Tetragonal BaAg2GaGe from first principles

This crystal was derived from SrAg2GaGe (I4mm) by replacing Sr by Ba.

We optimised the atoms and lattice with plane-wave PBEsol in our DFT code, keeping the symmetry. For comparison we relaxed it with the hybrid HSE06 (our DFT code), the machine-learned potential MACE-MPA-0 and r2SCAN (our DFT code).

Computing times, on virtual CPUs of a shared AMD EPYC server
Method | k-points | One run
PBEsol (our DFT code) | 9×9×9 | 58 s on 1 CPU
r2SCAN+SOC (VASP) | 9×9×9 | not given
r2SCAN (our DFT code) | 9×9×9 | 47 s on 1 CPU
MS0 (VASP) | 9×9×9 | not given
HSE06 (our DFT code) | 7×7×7 | 63 s on 4 CPUs
MACE-MPA-0 | n/a | under 1 s on 1 CPU
One run is the wall time to compute the 5-atom cell from scratch, at fixed geometry with those k-points, plus any analysis of its bands, orbitals and charges, which differs between methods.

HSE06 tends to make a metal's bands too wide and its moments too large, so a GGA is often nearer to measurement. The density of states is a broadened average over interpolated bands, and can be 20% or more from the value at the Fermi level itself.

The crystal is tetragonal, I4mm (No. 107), with a = 4.640 Å, c = 10.357 Å. Its sites are Ga 2a (0, 0, 0.6244); Ge 2a (0, 0, 0.3795); Ba 2a (0, 0, 0.9999); Ag 4b (0, 1/2, 0.2536).

At 0 K, PBEsol finds no imaginary vibration at the zone centre.

Property | PBEsol | HSE06 | MACE-MPA-0 | r2SCAN
Formation energy (eV/atom) | −0.357 | −0.327 | −0.336 | −0.350
Volume per atom (Å³) | 22.29 | 23.50 | 23.79 | 23.17
Bulk modulus (GPa) | 65 | 54 | 51 | 60
Density of states at E_F (states/eV per atom) | 0.41 | 0.35 | n/a | 0.38
Shear modulus (GPa) | 30 | 27 | 23 | 29
Debye temperature from elasticity (K) | 237 | 226 | 212 | 234
Highest phonon at Γ (cm⁻¹) | 186 | 183 | 158 | 184

It has no band gap in PBEsol. It has none in HSE06 either.